Tetragonal CoIr6Al from first principles

This crystal was built from CoCu6Al (P4/mmm; itself made from Cu3Al by substitution) by replacing Cu by Ir.

Method
We optimised the atoms and lattice with plane-wave PBEsol in VASP, keeping the symmetry. We then ran r2SCAN (VASP) on the result. For comparison we relaxed it with the machine-learned potential PET-OMat-S.

Computing times, on virtual CPUs of a shared Intel Xeon server
Method | k-points | One run
PBEsol (VASP) | 6×6×6 | not given
r2SCAN (VASP) | 6×6×6 | not given
PET-OMat-S | n/a | under 1 s on 1 CPU
PBEsol+DMFT (w2dynamics) | 12×12×6 | 9 min on 8 CPUs
One run is the wall time to compute the 16-atom cell from scratch, at fixed geometry with those k-points, plus any analysis of its bands, orbitals and charges, which differs between methods. DMFT's k-points and times are for primitive cells, which can have fewer atoms, and one run covers its bands and all the iterations of its loop.

The properties listed below are for a state with no moment on Co. The density of states is a broadened average over interpolated bands, and can be 20% or more from the value at the Fermi level itself.

Properties
Formation energy (eV/atom): PBEsol gives −0.202, PET-OMat-S gives −0.194
Volume per atom (Å³): PBEsol gives 13.52, PET-OMat-S gives 13.97
Bulk modulus (GPa): PET-OMat-S gives 279
Density of states within 0.4 eV of E_F (states/eV per atom): PBEsol gives 0.82, r2SCAN gives 0.75

It has no band gap in PBEsol, and the states at the Fermi level are mainly Ir d and Co d. Dynamical mean-field theory (PBEsol+DMFT in w2dynamics; U = 7.3 eV and J = 0.88 eV on Co d) describes the paramagnet at 600 K. Such results depend on U and J. The paramagnet is a Fermi liquid. It has a mass enhancement of 1.2 and no large unscreened d moment.

Stability
At 0 K, PET-OMat-S finds no imaginary vibration in a supercell of 64 atoms.

Structure
The crystal is tetragonal (P4/mmm). Its 16-atom cell in extended XYZ format, in Å:
16
Lattice="-3.7742 -3.7742 0 -3.7742 3.7742 0 -3.7742 0 -7.5928" pbc="T T T"
Al -5.661 -1.887 -3.796
Al -5.661 1.887 -3.796
Co 0 0 0
Co -3.774 0 0
Ir -3.774 0 -3.796
Ir -7.548 -1.887 -5.756
Ir -3.774 1.887 -1.837
Ir -1.887 -1.887 0
Ir -1.887 0 -1.837
Ir -9.435 0 -5.756
Ir -7.548 0 -3.796
Ir -7.548 1.887 -5.756
Ir -3.774 -1.887 -1.837
Ir -1.887 1.887 0
Ir -5.661 0 -1.837
Ir -5.661 0 -5.756